Relaxed structures: CaMo2O4

In CaMo2O4, one Mo atom in 8 was replaced by V, Cr or W. All runs used one cell of 28 atoms, in which the atoms and the lattice relaxed.

CaMo2O4 (Imma), spin-polarized, relaxed in HSE06:
{"group": "Imma", "cell": {"a": 6.813, "b": 6.814, "c": 7.33}, "sites": [["Ca", "4e", 0, 0.25, 0.6251], ["Mo", "4a", 0, 0, 0], ["Mo", "4c", 0.25, 0.25, 0.25], ["O", "8h", 0, 0.0647, 0.283], ["O", "8i", 0.1854, 0.25, 0.9669]]}

CaMo2O4 (started in Imma), spin-polarized, relaxed in PBEsol:
{"group": "I4_1/amd", "origin": 2, "cell": {"a": 6.781, "c": 6.923}, "sites": [["Ca", "4a", 0, 0.25, 0.875], ["Mo", "8d", 0, 0, 0.5], ["O", "16h", 0, 0.0693, 0.2021]]}

CaMo2O4 (started in Imma), spin-polarized, relaxed in r2SCAN:
{"group": "I4_1/amd", "origin": 2, "cell": {"a": 6.848, "c": 7.175}, "sites": [["Ca", "4a", 0, 0.25, 0.875], ["Mo", "8d", 0, 0, 0.5], ["O", "16h", 0, 0.0665, 0.2102]]}

CaMo2O4 (Imma), spin-polarized, relaxed in r2SCAN+rVV10:
{"group": "Imma", "cell": {"a": 6.834, "b": 6.835, "c": 7.099}, "sites": [["Ca", "4e", 0, 0.25, 0.625], ["Mo", "4a", 0, 0, 0], ["Mo", "4c", 0.25, 0.25, 0.25], ["O", "8h", 0, 0.0671, 0.2924], ["O", "8i", 0.1829, 0.25, 0.9576]]}

V substituting for Mo in CaMo2O4 (Imma), 1 in 8, spin-polarized, relaxed in HSE06:
{"group": "P2/m", "cell": {"a": 6.768, "b": 6.798, "c": 7.358, "beta": 92.09}, "sites": [["Ca", "2m", 0.2523, 0, 0.8676], ["Ca", "2n", 0.2427, 0.5, 0.6218], ["Mo", "1b", 0, 0.5, 0], ["Mo", "1e", 0.5, 0.5, 0], ["Mo", "1g", 0.5, 0, 0.5], ["Mo", "4o", 0.2543, 0.2503, 0.2498], ["O", "2m", 0.0614, 0, 0.2377], ["O", "2m", 0.4358, 0, 0.215], ["O", "2n", 0.0685, 0.5, 0.2847], ["O", "2n", 0.4412, 0.5, 0.2797], ["O", "4o", 0.2446, 0.184, 0.5292], ["O", "4o", 0.2483, 0.3127, 0.9666], ["V", "1c", 0, 0, 0.5]]}

V substituting for Mo in CaMo2O4 (Imma), 1 in 8, spin-polarized, relaxed in r2SCAN:
{"group": "P2/m", "cell": {"a": 6.805, "b": 6.83, "c": 7.2, "beta": 91.91}, "sites": [["Ca", "2m", 0.2511, 0, 0.868], ["Ca", "2n", 0.2426, 0.5, 0.6222], ["Mo", "1b", 0, 0.5, 0], ["Mo", "1e", 0.5, 0.5, 0], ["Mo", "1g", 0.5, 0, 0.5], ["Mo", "4o", 0.2551, 0.2512, 0.247], ["O", "2m", 0.0643, 0, 0.2305], ["O", "2m", 0.4348, 0, 0.208], ["O", "2n", 0.0709, 0.5, 0.2905], ["O", "2n", 0.4399, 0.5, 0.2869], ["O", "4o", 0.2444, 0.1823, 0.5322], ["O", "4o", 0.2484, 0.3155, 0.9561], ["V", "1c", 0, 0, 0.5]]}

V substituting for Mo in CaMo2O4 (Imma), 1 in 8, spin-polarized, relaxed in r2SCAN+rVV10:
{"group": "P2/m", "cell": {"a": 6.793, "b": 6.819, "c": 7.116, "beta": 91.99}, "sites": [["Ca", "2m", 0.2508, 0, 0.8682], ["Ca", "2n", 0.2421, 0.5, 0.6224], ["Mo", "1b", 0, 0.5, 0], ["Mo", "1e", 0.5, 0.5, 0], ["Mo", "1g", 0.5, 0, 0.5], ["Mo", "4o", 0.2558, 0.2513, 0.2467], ["O", "2m", 0.0654, 0, 0.228], ["O", "2m", 0.4344, 0, 0.2047], ["O", "2n", 0.0721, 0.5, 0.293], ["O", "2n", 0.4397, 0.5, 0.2897], ["O", "4o", 0.2443, 0.1817, 0.5344], ["O", "4o", 0.2482, 0.3163, 0.953], ["V", "1c", 0, 0, 0.5]]}

Cr substituting for Mo in CaMo2O4 (Imma), 1 in 8, spin-polarized, relaxed in HSE06:
{"group": "P2/m", "cell": {"a": 6.737, "b": 6.8, "c": 7.366, "beta": 92.16}, "sites": [["Ca", "2m", 0.2514, 0, 0.8675], ["Ca", "2n", 0.2427, 0.5, 0.6189], ["Cr", "1c", 0, 0, 0.5], ["Mo", "1b", 0, 0.5, 0], ["Mo", "1e", 0.5, 0.5, 0], ["Mo", "1g", 0.5, 0, 0.5], ["Mo", "4o", 0.2532, 0.2495, 0.2505], ["O", "2m", 0.062, 0, 0.2389], ["O", "2m", 0.4361, 0, 0.2155], ["O", "2n", 0.0674, 0.5, 0.2845], ["O", "2n", 0.4417, 0.5, 0.28], ["O", "4o", 0.2401, 0.1824, 0.5298], ["O", "4o", 0.2483, 0.3119, 0.9682]]}

Cr substituting for Mo in CaMo2O4 (Imma), 1 in 8, spin-polarized, relaxed in PBEsol:
{"group": "P2/m", "cell": {"a": 6.734, "b": 6.752, "c": 6.954, "beta": 92.84}, "sites": [["Ca", "2m", 0.2482, 0, 0.8657], ["Ca", "2n", 0.2382, 0.5, 0.6232], ["Cr", "1c", 0, 0, 0.5], ["Mo", "1b", 0, 0.5, 0], ["Mo", "1e", 0.5, 0.5, 0], ["Mo", "1g", 0.5, 0, 0.5], ["Mo", "4o", 0.2603, 0.2527, 0.243], ["O", "2m", 0.074, 0, 0.2253], ["O", "2m", 0.4357, 0, 0.1969], ["O", "2n", 0.0776, 0.5, 0.2975], ["O", "2n", 0.4419, 0.5, 0.2955], ["O", "4o", 0.2403, 0.1795, 0.534], ["O", "4o", 0.2472, 0.3176, 0.9446]]}

Cr substituting for Mo in CaMo2O4 (Imma), 1 in 8, spin-polarized, relaxed in r2SCAN:
{"group": "P2/m", "cell": {"a": 6.775, "b": 6.833, "c": 7.205, "beta": 92.02}, "sites": [["Ca", "2m", 0.25, 0, 0.8683], ["Ca", "2n", 0.242, 0.5, 0.6205], ["Cr", "1c", 0, 0, 0.5], ["Mo", "1b", 0, 0.5, 0], ["Mo", "1e", 0.5, 0.5, 0], ["Mo", "1g", 0.5, 0, 0.5], ["Mo", "4o", 0.2551, 0.2505, 0.248], ["O", "2m", 0.0654, 0, 0.232], ["O", "2m", 0.4355, 0, 0.2076], ["O", "2n", 0.0709, 0.5, 0.2904], ["O", "2n", 0.4408, 0.5, 0.2873], ["O", "4o", 0.2395, 0.1811, 0.533], ["O", "4o", 0.2482, 0.3148, 0.9576]]}

Cr substituting for Mo in CaMo2O4 (Imma), 1 in 8, spin-polarized, relaxed in r2SCAN+rVV10:
{"group": "P2/m", "cell": {"a": 6.767, "b": 6.821, "c": 7.118, "beta": 92.19}, "sites": [["Ca", "2m", 0.25, 0, 0.8683], ["Ca", "2n", 0.2414, 0.5, 0.6213], ["Cr", "1c", 0, 0, 0.5], ["Mo", "1b", 0, 0.5, 0], ["Mo", "1e", 0.5, 0.5, 0], ["Mo", "1g", 0.5, 0, 0.5], ["Mo", "4o", 0.2558, 0.2506, 0.2477], ["O", "2m", 0.0665, 0, 0.2295], ["O", "2m", 0.4348, 0, 0.2043], ["O", "2n", 0.0723, 0.5, 0.293], ["O", "2n", 0.4406, 0.5, 0.2899], ["O", "4o", 0.2395, 0.1804, 0.5354], ["O", "4o", 0.248, 0.3157, 0.9544]]}

W substituting for Mo in CaMo2O4 (Imma), 1 in 8, spin-polarized, relaxed in HSE06:
{"group": "P2/m", "cell": {"a": 6.82, "b": 6.812, "c": 7.289, "beta": 92.16}, "sites": [["Ca", "2m", 0.248, 0, 0.8773], ["Ca", "2n", 0.2409, 0.5, 0.6255], ["Mo", "1b", 0, 0.5, 0], ["Mo", "1c", 0, 0, 0.5], ["Mo", "1e", 0.5, 0.5, 0], ["Mo", "4o", 0.2584, 0.2482, 0.2559], ["O", "2m", 0.0704, 0, 0.2204], ["O", "2m", 0.4419, 0, 0.2131], ["O", "2n", 0.0728, 0.5, 0.2872], ["O", "2n", 0.4424, 0.5, 0.283], ["O", "4o", 0.2487, 0.3143, 0.9722], ["O", "4o", 0.252, 0.183, 0.5417], ["W", "1g", 0.5, 0, 0.5]]}

W substituting for Mo in CaMo2O4 (Imma), 1 in 8, spin-polarized, relaxed in r2SCAN:
{"group": "P2/m", "cell": {"a": 6.847, "b": 6.844, "c": 7.161, "beta": 92.22}, "sites": [["Ca", "2m", 0.2473, 0, 0.8785], ["Ca", "2n", 0.24, 0.5, 0.6258], ["Mo", "1b", 0, 0.5, 0], ["Mo", "1c", 0, 0, 0.5], ["Mo", "1e", 0.5, 0.5, 0], ["Mo", "4o", 0.2599, 0.2476, 0.2575], ["O", "2m", 0.073, 0, 0.2146], ["O", "2m", 0.4418, 0, 0.2073], ["O", "2n", 0.0755, 0.5, 0.2929], ["O", "2n", 0.4418, 0.5, 0.2891], ["O", "4o", 0.2486, 0.3158, 0.9678], ["O", "4o", 0.2527, 0.1811, 0.5496], ["W", "1g", 0.5, 0, 0.5]]}

W substituting for Mo in CaMo2O4 (Imma), 1 in 8, spin-polarized, relaxed in r2SCAN+rVV10:
{"group": "P2/m", "cell": {"a": 6.833, "b": 6.83, "c": 7.089, "beta": 92.23}, "sites": [["Ca", "2m", 0.2471, 0, 0.8788], ["Ca", "2n", 0.2399, 0.5, 0.6264], ["Mo", "1b", 0, 0.5, 0], ["Mo", "1c", 0, 0, 0.5], ["Mo", "1e", 0.5, 0.5, 0], ["Mo", "4o", 0.26, 0.2475, 0.2577], ["O", "2m", 0.0735, 0, 0.2123], ["O", "2m", 0.4413, 0, 0.2049], ["O", "2n", 0.0762, 0.5, 0.2951], ["O", "2n", 0.4415, 0.5, 0.2916], ["O", "4o", 0.2485, 0.3164, 0.9656], ["O", "4o", 0.2528, 0.1807, 0.552], ["W", "1g", 0.5, 0, 0.5]]}
